Relaxed structures: Pt24HfIn15

A second Hf atom was put on In sites at different distances from the first, in Hf-doped Pt3In2. All runs used one cell of 40 atoms, in which the atoms and the lattice relaxed.

Pt24HfIn15 (P-6m2), relaxed in r2SCAN:
{"group": "P-6m2", "cell": {"a": 5.61, "c": 27.746}, "sites": [["Hf", "1a", 0, 0, 0], ["In", "1b", 0, 0, 0.5], ["In", "1e", "2/3", "1/3", 0], ["In", "1f", "2/3", "1/3", 0.5], ["In", "2g", 0, 0, 0.166], ["In", "2g", 0, 0, 0.3346], ["In", "2h", "1/3", "2/3", 0.0856], ["In", "2h", "1/3", "2/3", 0.2508], ["In", "2h", "1/3", "2/3", 0.4163], ["In", "2i", "2/3", "1/3", 0.2508], ["Pt", "6n", 0.3353, 0.1676, 0.0782], ["Pt", "6n", 0.3353, 0.1676, 0.4205], ["Pt", "6n", 0.501, 0.0021, 0.33], ["Pt", "6n", 0.5012, 0.0024, 0.1713]]}

Pt24HfIn15 (P-6m2), relaxed in PBEsol:
{"group": "P-6m2", "cell": {"a": 5.581, "c": 27.506}, "sites": [["Hf", "1a", 0, 0, 0], ["In", "1b", 0, 0, 0.5], ["In", "1e", "2/3", "1/3", 0], ["In", "1f", "2/3", "1/3", 0.5], ["In", "2g", 0, 0, 0.1672], ["In", "2g", 0, 0, 0.3329], ["In", "2h", "1/3", "2/3", 0.0836], ["In", "2h", "1/3", "2/3", 0.2507], ["In", "2h", "1/3", "2/3", 0.4177], ["In", "2i", "2/3", "1/3", 0.2506], ["Pt", "6n", 0.3348, 0.1674, 0.4197], ["Pt", "6n", 0.3352, 0.1676, 0.0792], ["Pt", "6n", 0.5008, 0.0017, 0.3307], ["Pt", "6n", 0.5009, 0.0018, 0.1702]]}

Pt12HfIn7 (P-6m2), close pair, relaxed in r2SCAN:
{"group": "P-6m2", "cell": {"a": 5.616, "c": 27.687}, "sites": [["Hf", "1a", 0, 0, 0], ["Hf", "1c", "1/3", "2/3", 0], ["In", "1b", 0, 0, 0.5], ["In", "1d", "1/3", "2/3", 0.5], ["In", "2g", 0, 0, 0.2505], ["In", "2h", "1/3", "2/3", 0.1688], ["In", "2h", "1/3", "2/3", 0.3345], ["In", "2i", "2/3", "1/3", 0.0842], ["In", "2i", "2/3", "1/3", 0.2503], ["In", "2i", "2/3", "1/3", 0.4161], ["Pt", "6n", 0.165, 0.33, 0.0774], ["Pt", "6n", 0.1656, 0.3313, 0.4204], ["Pt", "6n", 0.3307, 0.1653, 0.17], ["Pt", "6n", 0.3313, 0.1657, 0.3295]]}

Pt12HfIn7 (P-6m2), close pair, relaxed in PBEsol:
{"group": "P-6m2", "cell": {"a": 5.585, "c": 27.434}, "sites": [["Hf", "1a", 0, 0, 0], ["Hf", "1c", "1/3", "2/3", 0], ["In", "1b", 0, 0, 0.5], ["In", "1d", "1/3", "2/3", 0.5], ["In", "2g", 0, 0, 0.2503], ["In", "2h", "1/3", "2/3", 0.1696], ["In", "2h", "1/3", "2/3", 0.3329], ["In", "2i", "2/3", "1/3", 0.0816], ["In", "2i", "2/3", "1/3", 0.2501], ["In", "2i", "2/3", "1/3", 0.4174], ["Pt", "6n", 0.165, 0.33, 0.0783], ["Pt", "6n", 0.1659, 0.3317, 0.4195], ["Pt", "6n", 0.3315, 0.1657, 0.1689], ["Pt", "6n", 0.3317, 0.1658, 0.3302]]}

Pt12HfIn7 (P3m1), middle pair, relaxed in r2SCAN:
{"group": "P3m1", "cell": {"a": 5.604, "c": 27.843}, "sites": [["Hf", "1b", "1/3", "2/3", 0.1231], ["Hf", "1c", "2/3", "1/3", 0.2177], ["In", "1a", 0, 0, 0.1237], ["In", "1a", 0, 0, 0.3782], ["In", "1a", 0, 0, 0.6255], ["In", "1a", 0, 0, 0.8736], ["In", "1b", "1/3", "2/3", 0.2902], ["In", "1b", "1/3", "2/3", 0.4605], ["In", "1b", "1/3", "2/3", 0.6252], ["In", "1b", "1/3", "2/3", 0.7904], ["In", "1b", "1/3", "2/3", 0.958], ["In", "1c", "2/3", "1/3", 0.0383], ["In", "1c", "2/3", "1/3", 0.3764], ["In", "1c", "2/3", "1/3", 0.5428], ["In", "1c", "2/3", "1/3", 0.7085], ["In", "1c", "2/3", "1/3", 0.8736], ["Pt", "3d", 0.1654, 0.3308, 0.5459], ["Pt", "3d", 0.1655, 0.3309, 0.2024], ["Pt", "3d", 0.1657, 0.3313, 0.0459], ["Pt", "3d", 0.1659, 0.3318, 0.7044], ["Pt", "3d", 0.3287, 0.1644, 0.2959], ["Pt", "3d", 0.3309, 0.1654, 0.9531], ["Pt", "3d", 0.3313, 0.1656, 0.7946], ["Pt", "3d", 0.333, 0.1665, 0.4559]]}

Pt12HfIn7 (P3m1), middle pair, relaxed in PBEsol:
{"group": "P3m1", "cell": {"a": 5.576, "c": 27.581}, "sites": [["Hf", "1b", "1/3", "2/3", 0.1231], ["Hf", "1c", "2/3", "1/3", 0.2155], ["In", "1a", 0, 0, 0.1239], ["In", "1a", 0, 0, 0.3777], ["In", "1a", 0, 0, 0.6255], ["In", "1a", 0, 0, 0.8739], ["In", "1b", "1/3", "2/3", 0.2919], ["In", "1b", "1/3", "2/3", 0.4587], ["In", "1b", "1/3", "2/3", 0.6252], ["In", "1b", "1/3", "2/3", 0.7921], ["In", "1b", "1/3", "2/3", 0.9569], ["In", "1c", "2/3", "1/3", 0.0406], ["In", "1c", "2/3", "1/3", 0.3761], ["In", "1c", "2/3", "1/3", 0.5439], ["In", "1c", "2/3", "1/3", 0.7072], ["In", "1c", "2/3", "1/3", 0.8739], ["Pt", "3d", 0.1656, 0.3313, 0.2035], ["Pt", "3d", 0.1657, 0.3313, 0.045], ["Pt", "3d", 0.1657, 0.3314, 0.5449], ["Pt", "3d", 0.1661, 0.3322, 0.7052], ["Pt", "3d", 0.3299, 0.1649, 0.2947], ["Pt", "3d", 0.3315, 0.1658, 0.9543], ["Pt", "3d", 0.3316, 0.1658, 0.794], ["Pt", "3d", 0.3332, 0.1666, 0.4564]]}

Pt12HfIn7 (P3m1), far pair, relaxed in r2SCAN:
{"group": "P3m1", "cell": {"a": 5.603, "c": 27.841}, "sites": [["Hf", "1b", "1/3", "2/3", 0.1233], ["Hf", "1b", "1/3", "2/3", 0.2837], ["In", "1a", 0, 0, 0.1233], ["In", "1a", 0, 0, 0.3775], ["In", "1a", 0, 0, 0.6256], ["In", "1a", 0, 0, 0.8737], ["In", "1b", "1/3", "2/3", 0.4606], ["In", "1b", "1/3", "2/3", 0.6256], ["In", "1b", "1/3", "2/3", 0.7907], ["In", "1b", "1/3", "2/3", 0.9582], ["In", "1c", "2/3", "1/3", 0.0385], ["In", "1c", "2/3", "1/3", 0.2112], ["In", "1c", "2/3", "1/3", 0.3767], ["In", "1c", "2/3", "1/3", 0.5422], ["In", "1c", "2/3", "1/3", 0.7087], ["In", "1c", "2/3", "1/3", 0.8739], ["Pt", "3d", 0.1647, 0.3294, 0.2037], ["Pt", "3d", 0.1656, 0.3313, 0.5463], ["Pt", "3d", 0.1658, 0.3315, 0.7047], ["Pt", "3d", 0.166, 0.332, 0.0462], ["Pt", "3d", 0.3295, 0.1647, 0.297], ["Pt", "3d", 0.3305, 0.1653, 0.9535], ["Pt", "3d", 0.3315, 0.1658, 0.7949], ["Pt", "3d", 0.3323, 0.1661, 0.4558]]}

Pt12HfIn7 (P3m1), far pair, relaxed in PBEsol:
{"group": "P3m1", "cell": {"a": 5.576, "c": 27.575}, "sites": [["Hf", "1b", "1/3", "2/3", 0.1234], ["Hf", "1b", "1/3", "2/3", 0.2854], ["In", "1a", 0, 0, 0.1236], ["In", "1a", 0, 0, 0.3771], ["In", "1a", 0, 0, 0.6256], ["In", "1a", 0, 0, 0.8741], ["In", "1b", "1/3", "2/3", 0.4589], ["In", "1b", "1/3", "2/3", 0.6255], ["In", "1b", "1/3", "2/3", 0.7923], ["In", "1b", "1/3", "2/3", 0.957], ["In", "1c", "2/3", "1/3", 0.0407], ["In", "1c", "2/3", "1/3", 0.2087], ["In", "1c", "2/3", "1/3", 0.3764], ["In", "1c", "2/3", "1/3", 0.5435], ["In", "1c", "2/3", "1/3", 0.7073], ["In", "1c", "2/3", "1/3", 0.8742], ["Pt", "3d", 0.165, 0.33, 0.2047], ["Pt", "3d", 0.1658, 0.3317, 0.5453], ["Pt", "3d", 0.1659, 0.3319, 0.0454], ["Pt", "3d", 0.166, 0.3319, 0.7055], ["Pt", "3d", 0.3303, 0.1652, 0.2959], ["Pt", "3d", 0.3312, 0.1656, 0.9546], ["Pt", "3d", 0.3319, 0.1659, 0.7943], ["Pt", "3d", 0.3326, 0.1663, 0.4564]]}
